Relaxed structures: Ti4SiC2Sb

In Ti4SiC2Sb, every Ti atom was replaced by Nb or Ta. Each began in the structure of Ti4SiC2Sb, and the atoms and the lattice relaxed within its symmetry.

Ti4SiC2Sb (P-6m2), relaxed in LDA (GPAW):
{"group": "P-6m2", "cell": {"a": 3.086, "c": 12.832}, "sites": [["C", "2i", "2/3", "1/3", 0.242], ["Sb", "1d", "1/3", "2/3", 0.5], ["Si", "1a", 0, 0, 0], ["Ti", "2g", 0, 0, 0.3287], ["Ti", "2h", "1/3", "2/3", 0.1529]]}

Nb4SiC2Sb (P-6m2), relaxed in PBEsol (our DFT code):
{"group": "P-6m2", "cell": {"a": 3.25, "c": 12.748}, "sites": [["C", "2i", "2/3", "1/3", 0.239], ["Nb", "2g", 0, 0, 0.3279], ["Nb", "2h", "1/3", "2/3", 0.147], ["Sb", "1d", "1/3", "2/3", 0.5], ["Si", "1a", 0, 0, 0]]}

Ta4SiC2Sb (P-6m2), relaxed in PBEsol (our DFT code):
{"group": "P-6m2", "cell": {"a": 3.263, "c": 12.56}, "sites": [["C", "2i", "2/3", "1/3", 0.2393], ["Sb", "1d", "1/3", "2/3", 0.5], ["Si", "1a", 0, 0, 0], ["Ta", "2g", 0, 0, 0.3278], ["Ta", "2h", "1/3", "2/3", 0.1464]]}

Ta4SiC2Sb (P-6m2), relaxed in LDA (GPAW):
{"group": "P-6m2", "cell": {"a": 3.243, "c": 12.46}, "sites": [["C", "2i", "2/3", "1/3", 0.2397], ["Sb", "1d", "1/3", "2/3", 0.5], ["Si", "1a", 0, 0, 0], ["Ta", "2g", 0, 0, 0.3282], ["Ta", "2h", "1/3", "2/3", 0.147]]}
